Crystal record: Mg6TeSe5 (P31m)

This crystal was built from MgTe (P63mc) by replacing 83.3% of the Te by Se in an ordered pattern.

VASP relaxed the cell in PBEsol, with PBE PAW potentials (Mg, Se, Te), a 370 eV cutoff, Gaussian smearing of 0.02 eV. A copy was also relaxed with the machine-learned potential MACE-MPA-0 and r2SCAN+D3(BJ) (VASP).

Computing times, on virtual CPUs of a shared Intel Xeon server
Method | k-points | One run
PBEsol (VASP) | 4×4×4 | 76 s on 1 CPU
r2SCAN+D3(BJ) (VASP) | 4×4×4 | 4.6 min on 1 CPU
MACE-MPA-0 | n/a | under 1 s on 1 CPU
One run is the wall time to compute the 12-atom cell from scratch, at fixed geometry with those k-points, plus any analysis of its bands, orbitals and charges, which differs between methods.

Spin-orbit coupling is left out of the properties listed below, though the crystal holds Te.

Property | PBEsol | MACE-MPA-0 | r2SCAN+D3(BJ)
Band gap (eV) | 2.40 | n/a | 3.27
Formation energy (eV/atom) | −1.149 | −1.200 | −1.389
Volume per atom (Å³) | 27.23 | 28.20 | 26.85
Mean static permittivity | 7.5 | n/a | n/a
Bulk modulus (GPa) | 46 | 45 | n/a
Harmonic-mean electron mass (m_e) | 0.184 | n/a | n/a
Harmonic-mean hole mass (m_e) | 0.54 | n/a | n/a
Mean electronic permittivity | 4.92 | n/a | n/a

In PBEsol the gap is direct in this ordered cell; the valence edge is mainly Se p and Te p; the conduction edge is mainly Se s and Mg s.

At 0 K, PBEsol finds no imaginary vibration at the zone centre. Its PBEsol energy of mixing from MgTe and MgSe in the P63mc structure is +6 meV/atom.

The crystal is trigonal (P31m). Its primitive cell in extended XYZ format, in Å:
12
Lattice="0 6.8792 0 7.4053 0 0 -3.7027 0 -6.4132" pbc="T T T"
Mg 2.324 0.017 0
Mg 2.541 0.017 -4.15
Mg -1.162 0.017 -2.263
Mg -2.468 3.43 -4.275
Mg 1.234 3.43 -2.138
Mg 4.937 3.209 0
Se 2.421 2.589 0
Se 2.492 2.589 -4.235
Se -1.211 2.589 -2.179
Se -2.468 6.01 -4.275
Se 1.234 6.01 -2.138
Te 4.937 6.003 0